Computed properties of LaPdAl (C2/m)

This crystal was derived from LaNiAl (C2/m) by replacing Ni by Pd.

How was it computed?
The geometry is from r2SCAN (our DFT code, 500 eV cutoff) under symmetry constraints. Values from the hybrid HSE06 (our DFT code), PBEsol (our DFT code) and the machine-learned potential MACE-MPA-0 follow a separate relaxation.

Computing times, on virtual CPUs of a shared AMD EPYC server
Method | k-points | One run
r2SCAN (our DFT code) | 10×10×8 | 2.2 min on 1 CPU
PBEsol (our DFT code) | 10×10×8 | 77 s on 1 CPU
r2SCAN+rVV10 (our DFT code) | 10×10×8 | 2.8 min on 4 CPUs
OFR2 (VASP) | 10×10×8 | not given
HSE06 (our DFT code) | 8×8×7 | 52 s on 8 CPUs
MACE-MPA-0 | n/a | under 1 s on 1 CPU
One run is the wall time to compute the 6-atom cell from scratch, at fixed geometry with those k-points, plus any analysis of its bands, orbitals and charges, which differs between methods.

HSE06 tends to make a metal's bands too wide and its moments too large, so a GGA is often nearer to measurement. The density of states is a broadened average over interpolated bands, and can be 20% or more from the value at the Fermi level itself.

What does the calculation predict?
Property | r2SCAN | HSE06 | PBEsol | MACE-MPA-0
Formation energy (eV/atom) | −0.799 | −0.893 | −0.738 | −0.755
Volume per atom (Å³) | 23.25 | 23.23 | 22.42 | 23.66
Bulk modulus (GPa) | 70 | n/a | 74 | 57
Density of states at E_F (states/eV per atom) | 0.48 | 0.40 | 0.51 | n/a
Shear modulus (GPa) | 32 | n/a | 33 | 21
Debye temperature from elasticity (K) | 257 | n/a | 261 | 210
Highest phonon at Γ (cm⁻¹) | n/a | n/a | 301 | 278

It has no band gap in r2SCAN. It has none in HSE06 either.

What is known of its stability?
At 0 K, PBEsol finds no imaginary vibration at the zone centre.

Where are the atoms?
{"space_group": "C2/m (No. 12)", "abc_angstrom": [11.575, 4.493, 5.436], "angles": [90, 99.24, 90], "sites": [["Al", "4i", 0.4052, 0, 0.1648], ["Pd", "4i", 0.7986, 0, 0.1501], ["La", "4i", 0.1178, 0, 0.3179]]}